Relaxed structures: CrIr3

In CrIr3, one Ir atom in 24 was replaced by Rh or Au. All runs used one cell of 32 atoms, in which the atoms and the lattice relaxed.

Rh substituting for Ir in CrIr3 (Pm-3m), 1 in 24, spin-polarized, relaxed in r2SCAN:
{"group": "P4/mmm", "cell": {"a": 7.611, "c": 7.609}, "sites": [["Cr", "4j", 0.2502, 0.2502, 0], ["Cr", "4k", 0.2499, 0.2499, 0.5], ["Ir", "1b", 0, 0, 0.5], ["Ir", "1c", 0.5, 0.5, 0], ["Ir", "1d", 0.5, 0.5, 0.5], ["Ir", "2e", 0, 0.5, 0.5], ["Ir", "2f", 0, 0.5, 0], ["Ir", "8s", 0, 0.2498, 0.2502], ["Ir", "8t", 0.2501, 0.5, 0.25], ["Rh", "1a", 0, 0, 0]]}

Rh substituting for Ir in CrIr3 (Pm-3m), 1 in 24, spin-polarized, relaxed in PBEsol:
{"group": "P4/mmm", "cell": {"a": 7.552, "c": 7.547}, "sites": [["Cr", "4j", 0.2502, 0.2502, 0], ["Cr", "4k", 0.2499, 0.2499, 0.5], ["Ir", "1b", 0, 0, 0.5], ["Ir", "1c", 0.5, 0.5, 0], ["Ir", "1d", 0.5, 0.5, 0.5], ["Ir", "2e", 0, 0.5, 0.5], ["Ir", "2f", 0, 0.5, 0], ["Ir", "8s", 0, 0.2497, 0.25], ["Ir", "8t", 0.25, 0.5, 0.25], ["Rh", "1a", 0, 0, 0]]}

Au substituting for Ir in CrIr3 (Pm-3m), 1 in 24, spin-polarized, relaxed in r2SCAN:
{"group": "P4/mmm", "cell": {"a": 7.633, "c": 7.626}, "sites": [["Au", "1a", 0, 0, 0], ["Cr", "4j", 0.255, 0.255, 0], ["Cr", "4k", 0.2498, 0.2498, 0.5], ["Ir", "1b", 0, 0, 0.5], ["Ir", "1c", 0.5, 0.5, 0], ["Ir", "1d", 0.5, 0.5, 0.5], ["Ir", "2e", 0, 0.5, 0.5], ["Ir", "2f", 0, 0.5, 0], ["Ir", "8s", 0, 0.2523, 0.2543], ["Ir", "8t", 0.2503, 0.5, 0.2502]]}

Au substituting for Ir in CrIr3 (Pm-3m), 1 in 24, spin-polarized, relaxed in PBEsol:
{"group": "P4/mmm", "cell": {"a": 7.576, "c": 7.562}, "sites": [["Au", "1a", 0, 0, 0], ["Cr", "4j", 0.255, 0.255, 0], ["Cr", "4k", 0.2495, 0.2495, 0.5], ["Ir", "1b", 0, 0, 0.5], ["Ir", "1c", 0.5, 0.5, 0], ["Ir", "1d", 0.5, 0.5, 0.5], ["Ir", "2e", 0, 0.5, 0.5], ["Ir", "2f", 0, 0.5, 0], ["Ir", "8s", 0, 0.2522, 0.2543], ["Ir", "8t", 0.2504, 0.5, 0.2499]]}
